Crystal record: ZrFeSb (P63mc)

The starting structure is a calculated one from the Open Quantum Materials Database.

Method
The geometry is from r2SCAN (our DFT code, 500 eV cutoff) under symmetry constraints. Single-point runs followed with the hybrid HSE06 (our DFT code). Values from PBEsol (our DFT code) follow a separate relaxation.

Computing times, on virtual CPUs of a shared AMD EPYC server
Method | k-points | One run
r2SCAN (our DFT code) | 9×9×5 | 84 s on 1 CPU
r2SCAN (VASP) | 9×9×5 | not given
PBEsol (our DFT code) | 9×9×5 | 50 s on 1 CPU
r2SCAN+rVV10 (our DFT code) | 9×9×5 | 44 s on 1 CPU
HSE06 (our DFT code) | 9×9×5 | 64 s on 12 CPUs
HISS (our DFT code) | 9×9×5 | 69 s on 12 CPUs
PBEsol+DMFT (w2dynamics) | 8×8×6 | not given
One run is the wall time to compute the 6-atom cell from scratch, at fixed geometry with those k-points, plus any analysis of its bands, orbitals and charges, which differs between methods. DMFT's k-points and times are for primitive cells, which can have fewer atoms, and one run covers its bands and all the iterations of its loop.

r2SCAN tends to overstate a metal's moments. HSE06 tends to make a metal's bands too wide and its moments too large, so a GGA is often nearer to measurement. The density of states is a broadened average over interpolated bands, and can be 20% or more from the value at the Fermi level itself. Bulk ZrFeSb was computed with parallel spins. At its relaxed geometry under PBEsol, the lower of two antiparallel starts ends within 15 meV per magnetic atom, so the true order is left open. That test may not hold for r2SCAN, which finds much larger moments.

Structure
data_ZrFeSb
_symmetry_space_group_name_H-M 'P63mc'
_symmetry_Int_Tables_number 186
_cell_length_a 4.405
_cell_length_b 4.405
_cell_length_c 6.725
_cell_angle_alpha 90
_cell_angle_beta 90
_cell_angle_gamma 120
loop_
_atom_site_label
_atom_site_fract_x
_atom_site_fract_y
_atom_site_fract_z
Fe1 0.3333 0.6667 0.1534
Zr1 0 0 0.0025
Sb1 0.6667 0.3333 0.2517

Properties
Property | r2SCAN | HSE06 | PBEsol
Formation energy (eV/atom) | −0.390 | n/a | −0.482
Spin moment per atom (μB) | 0.52 | 0.65 | 0.31
Volume per atom (Å³) | 18.84 | n/a | 17.77
Bulk modulus (GPa) | n/a | n/a | 138
Density of states at E_F (states/eV per atom) | 0.48 | 0.31 | 0.72
Shear modulus (GPa) | n/a | n/a | 66

It has no band gap in r2SCAN, and the states at the Fermi level are mainly Fe d and Zr d. It has none in HSE06 or HISS either. Dynamical mean-field theory (PBEsol+DMFT in w2dynamics; U = 6.6 eV and J = 0.82 eV on Fe d; a static U of 2 eV on Sb p) describes the paramagnet at 600 K. Such results depend on U and J, and some true Mott insulators stay metals. The paramagnet is a metal whose quasiparticles are damped, so its mass enhancement is rough. It has a mass enhancement of 2.2 and unscreened d moments of up to 1.1 μB.

Stability
At 0 K, PBEsol finds no imaginary vibration at the zone centre.